Relaxed structures: W4MoS7Se3

One point defect at a time was put into W4MoS7Se3: W vacancy (site 2 of 4); Mo-on-W antisite (site 2 of 4); W interstitial. The perfect cell has 30 atoms. Its lattice was held, and the atoms relaxed.

W4MoS7Se3 (Cm), relaxed in r2SCAN+rVV10:
{"group": "Cm", "cell": {"a": 27.354, "b": 3.212, "c": 6.638, "beta": 102.17}, "sites": [["Mo", "2a", 0.3001, 0.5, 0.5949], ["S", "2a", 0.0517, 0, 0.3366], ["S", "2a", 0.1836, 0.5, 0.1234], ["S", "2a", 0.252, 0, 0.7417], ["S", "2a", 0.2832, 0, 0.317], ["S", "2a", 0.3499, 0.5, 0.9402], ["S", "2a", 0.3825, 0.5, 0.5197], ["S", "2a", 0.481, 0, 0.7214], ["Se", "2a", 0.0839, 0, 0.8957], ["Se", "2a", 0.1507, 0.5, 0.5632], ["Se", "2a", 0.449, 0, 0.1644], ["W", "2a", 0.1008, 0.5, 0.1961], ["W", "2a", 0.2019, 0, 0.3989], ["W", "2a", 0.3988, 0, 0.797], ["W", "2a", 0.4996, 0.5, 0.9966]]}

A neutral W vacancy (site 2 of 4) in W4MoS7Se3 (Cm), 30-atom cell, spin-polarized, relaxed in r2SCAN+rVV10:
29
Lattice="0 6.4231 0 1.4438 0 -6.4788 -13.6769 -1.6058 -0.0936" pbc="T T T"
S -7.479 -0.001 -5.608
S -7.459 3.212 -5.646
Se -0.113 1.606 -5.46
Se -0.177 4.818 -5.418
W -9.876 3.212 -5.274
S -11.193 1.508 -4.537
S -11.193 4.915 -4.535
S -4.949 1.604 -4.416
S -4.946 4.818 -4.415
W -7.267 1.573 -3.855
W -7.264 4.85 -3.854
S -2.544 0.003 -3.134
S -2.535 3.209 -3.133
Se -8.945 3.212 -2.894
Se -8.871 -0.001 -2.742
Mo -4.883 0.001 -2.61
Mo -4.872 3.21 -2.613
S -0.117 1.605 -1.853
S -0.179 4.818 -1.921
S -6.389 1.616 -1.64
S -6.385 4.807 -1.638
W -2.468 1.604 -1.338
W -2.489 4.819 -1.332
Se -11.274 1.802 -0.922
Se -11.274 4.623 -0.921
S -4.002 0.009 -0.379
S -3.996 3.202 -0.378
W -0.013 3.269 -0.114
W -0.012 6.366 -0.113

A neutral W vacancy (site 2 of 4) in W4MoS7Se3 (Cm), 30-atom cell, spin-polarized, relaxed in rVV10:
29
Lattice="0 6.5163 0 1.4194 0 -6.4746 -13.835 -1.6291 -0.1802" pbc="T T T"
S -7.544 3.258 -5.752
S -7.613 -0.001 -5.707
Se -0.174 1.629 -5.405
Se -0.247 4.888 -5.373
W -9.989 3.259 -5.341
S -11.371 1.557 -4.577
S -11.371 4.959 -4.574
S -5.007 1.628 -4.483
S -5.003 4.888 -4.481
W -7.367 1.604 -3.943
W -7.364 4.912 -3.942
S -2.575 0.005 -3.162
S -2.568 3.253 -3.16
Se -9.033 -0.001 -2.858
Se -9.048 3.259 -2.929
Mo -4.951 0.002 -2.652
Mo -4.941 3.256 -2.651
S -0.184 4.888 -1.916
S -0.12 1.629 -1.843
S -6.487 1.635 -1.683
S -6.483 4.881 -1.681
W -2.509 1.628 -1.337
W -2.534 4.888 -1.338
Se -11.397 1.788 -1.009
Se -11.397 4.73 -1.008
S -4.073 0.01 -0.38
S -4.068 3.248 -0.378
W -0.016 3.32 -0.082
W -0.016 6.455 -0.081

A neutral Mo-on-W antisite (site 2 of 4) in W4MoS7Se3 (Cm), 30-atom cell, relaxed in r2SCAN+rVV10:
30
Lattice="0 6.4231 0 1.4438 0 -6.4788 -13.6769 -1.6058 -0.0936" pbc="T T T"
S -7.384 0 -5.736
S -7.394 3.212 -5.738
Se -0.186 1.606 -5.422
Se -0.191 4.817 -5.424
Mo -9.759 0 -5.285
W -9.769 3.212 -5.287
S -4.943 1.606 -4.465
S -4.942 4.817 -4.464
S -11.307 1.608 -4.384
S -11.307 4.815 -4.384
W -7.284 1.603 -3.95
W -7.284 4.82 -3.95
S -2.521 0.001 -3.133
S -2.521 3.211 -3.133
Se -8.923 0 -2.898
Se -8.926 3.212 -2.9
Mo -4.881 0 -2.661
Mo -4.881 3.211 -2.66
S -0.116 1.606 -1.806
S -0.119 4.817 -1.809
S -6.411 1.606 -1.72
S -6.41 4.817 -1.719
W -2.474 1.606 -1.333
W -2.476 4.817 -1.334
Se -11.233 1.605 -0.755
Se -11.233 4.818 -0.755
S -4.018 0.001 -0.414
S -4.018 3.211 -0.414
W -0.004 3.214 -0.021
W -0.004 6.421 -0.021

A neutral Mo-on-W antisite (site 2 of 4) in W4MoS7Se3 (Cm), 30-atom cell, relaxed in rVV10:
30
Lattice="0 6.5163 0 1.4194 0 -6.4746 -13.835 -1.6291 -0.1802" pbc="T T T"
S -7.495 0 -5.813
S -7.506 3.258 -5.815
Mo -9.904 0 -5.351
Se -0.24 1.629 -5.391
W -9.914 3.258 -5.353
Se -0.245 4.887 -5.393
S -5.013 1.629 -4.525
S -5.013 4.887 -4.525
S -11.473 1.631 -4.437
S -11.473 4.885 -4.437
W -7.386 1.626 -4.004
W -7.386 4.89 -4.004
S -2.561 0.001 -3.173
S -2.561 3.257 -3.172
Se -9.05 0 -2.928
Se -9.053 3.258 -2.929
Mo -4.953 0 -2.696
Mo -4.953 3.258 -2.696
S -0.123 1.629 -1.828
S -0.126 4.887 -1.831
S -6.502 1.629 -1.742
S -6.501 4.887 -1.742
W -2.514 1.629 -1.347
W -2.517 4.887 -1.349
Se -11.357 1.628 -0.859
Se -11.357 4.889 -0.859
S -4.08 0.001 -0.417
S -4.08 3.258 -0.417
W -0.007 3.261 -0.019
W -0.007 6.514 -0.019

A neutral W interstitial in W4MoS7Se3 (Cm), 30-atom cell, relaxed in r2SCAN+rVV10:
31
Lattice="0 6.4231 0 1.4438 0 -6.4788 -13.6769 -1.6058 -0.0936" pbc="T T T"
W -4.824 0 -6.52
S -7.335 0 -5.703
S -7.388 3.212 -5.715
Se -0.177 1.61 -5.438
Se -0.176 4.813 -5.438
W -9.753 0 -5.302
W -9.758 3.211 -5.287
S -4.982 1.526 -4.49
S -4.982 4.897 -4.49
S -11.306 1.597 -4.397
S -11.306 4.826 -4.396
W -7.328 1.625 -3.915
W -7.328 4.798 -3.915
S -2.486 3.212 -3.165
S -2.568 0 -3.13
Se -8.951 0 -2.888
Se -8.983 3.212 -2.873
Mo -4.816 3.212 -2.654
Mo -4.925 -0.001 -2.611
S -0.117 1.602 -1.825
S -0.118 4.821 -1.824
S -6.451 1.66 -1.645
S -6.452 4.763 -1.644
W -2.481 1.636 -1.352
W -2.481 4.787 -1.351
Se -11.22 1.609 -0.766
Se -11.223 4.814 -0.764
S -4.022 3.211 -0.409
S -3.976 0 -0.326
W -0.002 0 -0.036
W 0.006 3.211 -0.041

A neutral W interstitial in W4MoS7Se3 (Cm), 30-atom cell, relaxed in rVV10:
31
Lattice="0 6.5163 0 1.4194 0 -6.4746 -13.835 -1.6291 -0.1802" pbc="T T T"
W -4.915 0 -6.548
S -7.462 0 -5.772
S -7.506 3.258 -5.793
W -9.909 0 -5.363
Se -0.23 1.633 -5.415
Se -0.229 4.883 -5.415
W -9.909 3.258 -5.349
S -5.062 1.556 -4.532
S -5.062 4.96 -4.533
S -11.482 1.621 -4.449
S -11.481 4.895 -4.449
W -7.445 1.651 -3.968
W -7.444 4.865 -3.968
S -2.609 0 -3.179
S -2.508 3.258 -3.221
Se -9.088 0 -2.912
Se -9.119 3.258 -2.897
Mo -4.858 3.259 -2.69
Mo -4.999 0 -2.64
S -0.114 1.625 -1.854
S -0.115 4.892 -1.853
S -6.548 1.702 -1.666
S -6.549 4.814 -1.665
W -2.51 1.664 -1.38
W -2.511 4.852 -1.38
Se -11.344 1.631 -0.868
Se -11.347 4.885 -0.866
S -4.069 3.258 -0.415
S -4.015 0 -0.323
W -0.004 0 -0.039
W 0.004 3.258 -0.044
